Relaxed structures: LaNbO4

In LaNbO4, one Nb atom in 4 was replaced by Ni, Zn or Ga. All runs used one cell of 24 atoms, in which the atoms and the lattice relaxed.

Ni substituting for Nb in LaNbO4 (C2/c), 1 in 4, spin-polarized, relaxed in r2SCAN:
24
Lattice="0.1315 -5.8584 3.7943 0.1315 5.8584 3.7943 -7.5945 0 0.2587" pbc="T T T"
O -2.412 -0.512 0.684
La -0.916 1.442 0.981
O -7.015 -0.512 1.537
O -1.215 3.36 2.548
O -5.033 -2.392 2.608
O -4.357 0.524 2.565
La -2.779 -1.465 2.933
Nb -2.724 4.393 2.954
Nb -6.572 -1.466 3.061
La -6.517 4.394 3.082
O -0.486 -2.499 3.209
O -1.173 0.44 3.26
O -4.263 3.466 3.407
O -3.129 -3.409 4.558
O -6.151 -0.459 4.584
O -6.856 2.448 4.637
Nb -0.785 1.451 4.775
Ni -4.582 -4.375 4.905
La -4.582 1.486 4.905
O -3.014 -0.459 5.225
O -2.309 2.448 5.172
O -6.035 -3.409 5.251
O -0.397 0.44 6.29
O -4.808 0.524 7.244

Ni substituting for Nb in LaNbO4 (C2/c), 1 in 4, spin-polarized, relaxed in PBEsol:
24
Lattice="0.132 -5.7952 3.771 0.132 5.7952 3.771 -7.5405 0 0.2543" pbc="T T T"
O -2.401 -0.496 0.694
La -0.91 1.429 0.975
O -6.959 -0.496 1.51
O -1.194 3.312 2.544
O -4.988 -2.375 2.596
O -4.349 0.5 2.565
La -2.759 -1.449 2.914
Nb -2.703 4.351 2.934
Nb -6.525 -1.444 3.041
La -6.469 4.346 3.061
O -0.494 -2.483 3.176
O -1.149 0.419 3.226
O -4.24 3.42 3.379
O -3.09 -3.354 4.545
O -6.121 -0.44 4.571
O -6.795 2.432 4.617
Nb -0.778 1.43 4.746
Ni -4.548 -4.33 4.873
La -4.548 1.467 4.873
O -2.3 2.432 5.129
O -6.006 -3.354 5.2
O -2.975 -0.44 5.175
O -0.407 0.419 6.265
O -4.747 0.5 7.181

Ni substituting for Nb in LaNbO4 (C2/c), 1 in 4, spin-polarized, relaxed in r2SCAN+rVV10:
24
Lattice="0.1291 -5.8252 3.7808 0.1291 5.8252 3.7808 -7.5736 0 0.2619" pbc="T T T"
O -2.413 -0.502 0.687
La -0.914 1.434 0.978
O -6.989 -0.502 1.531
O -5.016 -2.386 2.608
O -4.358 0.514 2.56
O -1.204 3.331 2.551
La -2.773 -1.456 2.925
Nb -2.716 4.364 2.945
Nb -6.557 -1.461 3.053
La -6.5 4.369 3.074
O -0.495 -2.495 3.185
O -1.161 0.428 3.246
O -4.258 3.439 3.39
O -3.119 -3.378 4.56
O -6.145 -0.45 4.575
O -6.833 2.444 4.637
Nb -0.785 1.445 4.759
Ni -4.572 -4.347 4.89
La -4.572 1.476 4.89
O -2.311 2.444 5.142
O -6.025 -3.378 5.22
O -2.999 -0.45 5.204
O -0.409 0.428 6.272
O -4.786 0.514 7.219

Ni substituting for Nb in LaNbO4 (C2/c), 1 in 4, spin-polarized, relaxed in HSE06:
24
Lattice="0.1367 -5.8908 3.797 0.1367 5.8908 3.797 -7.5828 0 0.2481" pbc="T T T"
O -2.401 -0.533 0.693
La -0.914 1.43 0.98
O -7.009 -0.533 1.516
O -1.243 3.388 2.517
O -5.026 -2.382 2.603
O -4.276 0.564 2.591
Nb -6.559 -1.461 3.04
La -2.764 -1.473 2.952
Nb -2.714 4.43 2.966
O -0.448 -2.503 3.24
O -1.177 0.452 3.273
O -4.247 3.509 3.402
O -3.096 -3.489 4.48
O -6.116 -0.463 4.547
O -6.855 2.456 4.615
Nb -0.777 1.457 4.777
Ni -4.568 -4.416 4.901
La -4.568 1.521 4.901
O -2.282 2.456 5.188
O -6.041 -3.489 5.323
O -3.02 -0.463 5.256
O -0.377 0.452 6.282
La -6.372 -1.473 6.851
O -4.861 0.564 7.212

Zn substituting for Nb in LaNbO4 (C2/c), 1 in 4, spin-polarized, relaxed in r2SCAN:
24
Lattice="0.0016 -5.7809 3.6711 0.0016 5.7809 3.6711 -7.9173 0 0.5269" pbc="T T T"
O -2.602 -0.587 0.656
La -0.989 1.347 0.984
O -7.294 -0.587 1.838
O -4.496 0.571 2.631
O -1.228 3.236 2.726
O -0.749 -2.545 2.912
O -5.157 -2.427 2.853
Nb -2.993 4.031 2.929
La -2.934 -1.439 2.965
Nb -6.901 -1.75 3.236
O -1.36 0.496 3.27
O -4.738 3.354 3.312
O -6.529 -0.526 4.578
Nb -0.988 1.669 4.655
O -3.142 -3.233 4.808
Zn -4.946 -3.836 4.918
La -4.946 1.42 4.918
O -7.182 2.469 4.929
O -2.711 2.469 4.908
O -6.751 -3.233 5.029
O -3.364 -0.526 5.259
O -0.615 0.496 6.04
La -6.958 -1.439 6.872
O -5.397 0.571 7.205

Zn substituting for Nb in LaNbO4 (C2/c), 1 in 4, spin-polarized, relaxed in PBEsol:
24
Lattice="0.0305 -5.7113 3.6275 0.0305 5.7113 3.6275 -7.8727 0 0.4583" pbc="T T T"
O -2.567 -0.543 0.661
La -0.976 1.351 0.964
O -7.259 -0.543 1.726
O -4.381 0.559 2.625
O -5.094 -2.363 2.695
O -1.176 3.179 2.706
O -0.747 -2.532 2.85
La -2.906 -1.394 2.913
Nb -2.956 3.965 2.912
Nb -6.839 -1.746 3.102
O -1.282 0.479 3.216
O -4.701 3.348 3.319
O -6.475 -0.524 4.458
Nb -0.946 1.676 4.592
Zn -4.882 -4.014 4.821
O -3.139 -3.17 4.789
La -4.882 1.385 4.821
O -7.087 2.469 4.83
O -2.677 2.469 4.812
O -6.625 -3.17 4.852
O -3.29 -0.524 5.183
O -0.61 0.479 5.967
La -6.858 -1.394 6.729
O -5.384 0.559 7.016

Zn substituting for Nb in LaNbO4 (C2/c), 1 in 4, spin-polarized, relaxed in r2SCAN+rVV10:
24
Lattice="-0.0143 -5.7388 3.638 -0.0143 5.7388 3.638 -7.9321 0 0.5564" pbc="T T T"
O -2.617 -0.573 0.664
La -0.995 1.328 0.979
O -7.305 -0.573 1.851
O -4.528 0.555 2.617
O -1.223 3.208 2.739
O -0.782 -2.53 2.857
O -5.159 -2.425 2.896
Nb -3.008 3.98 2.914
La -2.95 -1.418 2.95
Nb -6.929 -1.759 3.238
O -1.366 0.488 3.247
O -4.777 3.314 3.256
O -6.567 -0.516 4.567
Nb -1.009 1.687 4.617
O -3.152 -3.212 4.806
O -2.758 2.462 4.836
Zn -4.975 -3.772 4.895
La -4.975 1.396 4.895
O -6.799 -3.212 4.984
O -7.193 2.462 4.954
O -3.384 -0.516 5.224
O -0.653 0.488 5.987
La -7 -1.418 6.84
O -5.423 0.555 7.173

Zn substituting for Nb in LaNbO4 (C2/c), 1 in 4, spin-polarized, relaxed in HSE06:
24
Lattice="-0.001 -5.7907 3.6593 -0.001 5.7907 3.6593 -7.9025 0 0.5308" pbc="T T T"
O -2.602 -0.604 0.648
La -0.988 1.345 0.981
O -7.277 -0.604 1.846
O -4.481 0.587 2.615
O -1.229 3.246 2.72
O -0.748 -2.545 2.902
O -5.157 -2.448 2.869
La -2.923 -1.451 2.949
Nb -2.983 4.035 2.918
Nb -6.897 -1.756 3.235
O -1.366 0.51 3.264
O -4.723 3.343 3.283
O -6.518 -0.545 4.57
Nb -0.989 1.675 4.64
O -3.12 -3.229 4.77
Zn -4.94 -3.779 4.906
La -4.94 1.424 4.906
O -7.171 2.461 4.912
O -2.71 2.461 4.9
O -6.761 -3.229 5.041
O -3.363 -0.545 5.242
O -0.612 0.51 6.017
La -6.958 -1.451 6.863
O -5.4 0.587 7.196

Ga substituting for Nb in LaNbO4 (C2/c), 1 in 4, spin-polarized, relaxed in r2SCAN:
24
Lattice="0.0474 -5.7876 3.7201 0.0474 5.7876 3.7201 -7.7892 0 0.4279" pbc="T T T"
O -2.568 -0.556 0.632
La -0.962 1.387 0.984
O -7.144 -0.556 1.763
O -4.458 0.559 2.607
O -1.195 3.252 2.678
O -5.081 -2.417 2.754
Nb -2.898 4.103 2.916
O -0.681 -2.536 3.01
La -2.863 -1.46 2.955
Nb -6.767 -1.685 3.199
La -6.803 4.327 3.16
O -1.308 0.481 3.276
O -4.584 3.37 3.361
O -6.386 -0.496 4.57
Nb -0.914 1.597 4.704
O -3.157 -3.242 4.793
O -7.045 2.463 4.837
Ga -4.809 -4.019 4.918
La -4.809 1.449 4.918
O -6.461 -3.242 5.043
O -2.573 2.463 4.998
O -3.232 -0.496 5.265
O -0.521 0.481 6.131
O -5.16 0.559 7.228

Ga substituting for Nb in LaNbO4 (C2/c), 1 in 4, spin-polarized, relaxed in PBEsol:
24
Lattice="0.0207 -5.7072 3.6655 0.0207 5.7072 3.6655 -7.7908 0 0.4775" pbc="T T T"
O -2.555 -0.517 0.648
La -0.969 1.38 0.976
O -7.173 -0.517 1.782
O -4.482 0.501 2.658
O -1.198 3.187 2.696
O -5.067 -2.382 2.761
O -0.718 -2.52 2.922
La -2.9 -1.385 2.92
Nb -2.93 4.011 2.91
Nb -6.778 -1.696 3.185
O -1.302 0.489 3.237
O -4.64 3.325 3.334
O -6.453 -0.505 4.567
Nb -0.948 1.648 4.642
O -3.199 -3.19 4.777
Ga -4.843 -4.082 4.88
La -4.843 1.39 4.88
O -7.044 2.477 4.87
O -2.642 2.477 4.891
O -6.488 -3.19 4.983
O -3.234 -0.505 5.194
O -0.594 0.489 6.046
La -6.787 -1.385 6.841
O -5.205 0.501 7.102

Ga substituting for Nb in LaNbO4 (C2/c), 1 in 4, spin-polarized, relaxed in r2SCAN+rVV10:
24
Lattice="0.035 -5.7512 3.6928 0.035 5.7512 3.6928 -7.7952 0 0.4508" pbc="T T T"
O -2.579 -0.539 0.641
La -0.966 1.371 0.98
O -7.147 -0.539 1.769
O -4.477 0.542 2.603
O -1.195 3.217 2.691
O -5.078 -2.405 2.766
La -2.876 -1.44 2.946
Nb -2.912 4.058 2.911
O -0.701 -2.535 2.961
Nb -6.779 -1.693 3.192
O -1.31 0.475 3.26
O -4.613 3.346 3.337
O -6.41 -0.491 4.556
Nb -0.931 1.616 4.672
O -3.166 -3.221 4.793
Ga -4.828 -3.988 4.898
La -4.828 1.431 4.898
O -7.048 2.464 4.853
O -2.608 2.464 4.943
O -6.49 -3.221 5.003
O -3.246 -0.491 5.239
O -0.552 0.475 6.084
La -6.781 -1.44 6.85
O -5.18 0.542 7.193
